Relaxed structures: KNi2In9

One point defect at a time was put into KNi2In9: Ni vacancy; In vacancy (next to 8 In and 2 Ni). The perfect cell has 24 atoms. Its lattice was held, and the atoms relaxed.

KNi2In9 (P6/mmm), relaxed in LDA (SIESTA):
{"group": "P6/mmm", "cell": {"a": 8.588, "c": 4.242}, "sites": [["In", "3f", 0, 0.5, 0], ["In", "6m", 0.2078, 0.4155, 0.5], ["K", "1a", 0, 0, 0], ["Ni", "2c", "1/3", "2/3", 0]]}

A neutral Ni vacancy in KNi2In9 (P6/mmm), 24-atom cell, relaxed in PBEsol (VASP):
{"group": "P-6m2", "cell": {"a": 8.697, "c": 8.61}, "sites": [["In", "3j", 0.0222, 0.5111, 0], ["In", "3k", 0.5011, 0.0023, 0.5], ["In", "6n", 0.2068, 0.4137, 0.2551], ["In", "6n", 0.4203, 0.2101, 0.2445], ["K", "1a", 0, 0, 0], ["K", "1b", 0, 0, 0.5], ["Ni", "1d", "1/3", "2/3", 0.5], ["Ni", "1e", "2/3", "1/3", 0], ["Ni", "1f", "2/3", "1/3", 0.5]]}

A neutral Ni vacancy in KNi2In9 (P6/mmm), 24-atom cell, relaxed in LDA (SIESTA):
{"group": "P-6m2", "cell": {"a": 8.588, "c": 8.485}, "sites": [["In", "3j", 0.0227, 0.5113, 0], ["In", "3k", 0.5011, 0.0021, 0.5], ["In", "6n", 0.2058, 0.4116, 0.2547], ["In", "6n", 0.4186, 0.2093, 0.2443], ["K", "1a", 0, 0, 0], ["K", "1b", 0, 0, 0.5], ["Ni", "1d", "1/3", "2/3", 0.5], ["Ni", "1e", "2/3", "1/3", 0], ["Ni", "1f", "2/3", "1/3", 0.5]]}

A neutral In vacancy (next to 8 In and 2 Ni) in KNi2In9 (P6/mmm), 24-atom cell, relaxed in PBEsol (VASP):
{"group": "Amm2", "cell": {"a": 8.61, "b": 8.697, "c": 15.064}, "sites": [["In", "2a", 0, 0, 0.2093], ["In", "2a", 0, 0, 0.7883], ["In", "2b", 0.5, 0, 0.2087], ["In", "4c", 0.2439, 0, 0.496], ["In", "4d", 0, 0.1882, 0.3908], ["In", "4d", 0, 0.1945, 0.6036], ["In", "4e", 0.5, 0.1753, 0.6104], ["In", "4e", 0.5, 0.1839, 0.3986], ["In", "8f", 0.2664, 0.2345, 0.7566], ["K", "4c", 0.2541, 0, 0.9997], ["Ni", "4c", 0.2288, 0, 0.6607], ["Ni", "4c", 0.248, 0, 0.3285]]}

A neutral In vacancy (next to 8 In and 2 Ni) in KNi2In9 (P6/mmm), 24-atom cell, relaxed in LDA (SIESTA):
{"group": "Amm2", "cell": {"a": 8.485, "b": 8.588, "c": 14.875}, "sites": [["In", "2a", 0, 0, 0.2088], ["In", "2a", 0, 0, 0.7891], ["In", "2b", 0.5, 0, 0.207], ["In", "4c", 0.2426, 0, 0.4953], ["In", "4d", 0, 0.1904, 0.391], ["In", "4d", 0, 0.1971, 0.6033], ["In", "4e", 0.5, 0.1766, 0.6096], ["In", "4e", 0.5, 0.1856, 0.3999], ["In", "8f", 0.2688, 0.2325, 0.7577], ["K", "4c", 0.2537, 0, 0.9998], ["Ni", "4c", 0.2284, 0, 0.6602], ["Ni", "4c", 0.2483, 0, 0.3276]]}
